Crystal record: Ti3Nb2Cr2 (C2/m)

This crystal was built from Ti3Nb2Mo2 (C2/m) by replacing Mo by Cr.

r2SCAN: meta-GGA DFT (our DFT code), gave the structure
HSE06: hybrid DFT (our DFT code), relaxed for itself
PBEsol: plane-wave DFT (our DFT code), relaxed for itself
MACE-MPA-0: machine-learned potential, relaxed for itself

Computing times, on virtual CPUs of a shared AMD EPYC server
Method | k-points | One run
r2SCAN (our DFT code) | 13×13×6 | 2.1 min on 1 CPU
r2SCAN (VASP) | 13×13×6 | not given
PBEsol (our DFT code) | 13×13×6 | 74 s on 1 CPU
r2SCAN-L (VASP) | 13×13×6 | not given
r2SCAN (our DFT code, second run) | 13×13×6 | 85 s on 1 CPU
HSE06 (our DFT code) | 11×11×5 | 57 s on 8 CPUs
MACE-MPA-0 | n/a | under 1 s on 1 CPU
One run is the wall time to compute the 7-atom cell from scratch, at fixed geometry with those k-points, plus any analysis of its bands, orbitals and charges, which differs between methods.

The properties listed below are for a state with no moment on Cr. HSE06 tends to make a metal's bands too wide and its moments too large, so a GGA is often nearer to measurement. The density of states is a broadened average over interpolated bands, and can be 20% or more from the value at the Fermi level itself.

The crystal is monoclinic (C2/m). Its primitive cell in POSCAR format:
Ti3Nb2Cr2
1.0
5.0199 -1.5456 0.0261
5.0199 1.5456 0.0261
-1.2867 0 7.0042
Ti Nb Cr
3 2 2
Direct
0 0 0
0.4156 0.4156 0.2839
0.5844 0.5844 0.7161
0.1459 0.1459 0.4019
0.8541 0.8541 0.598
0.2809 0.2809 0.8825
0.7191 0.7191 0.1175

At 0 K, PBEsol finds no imaginary vibration at the zone centre. In r2SCAN it is unstable against its elements.

Property | r2SCAN | HSE06 | PBEsol | MACE-MPA-0
Formation energy (eV/atom) | 0.160 | 0.383 | 0.069 | 0.072
Volume per atom (Å³) | 15.54 | 15.49 | 15.09 | 15.80
Bulk modulus (GPa) | n/a | n/a | 164 | 135
Density of states at E_F (states/eV per atom) | 1.28 | 0.77 | 1.33 | n/a
Shear modulus (GPa) | n/a | n/a | 25 | 25
Debye temperature from elasticity (K) | n/a | n/a | 263 | 264
Highest phonon at Γ (cm⁻¹) | n/a | n/a | 287 | 239

It has no band gap in r2SCAN, and the states at the Fermi level are mainly Ti d, Cr d and Nb d. It has none in HSE06 either.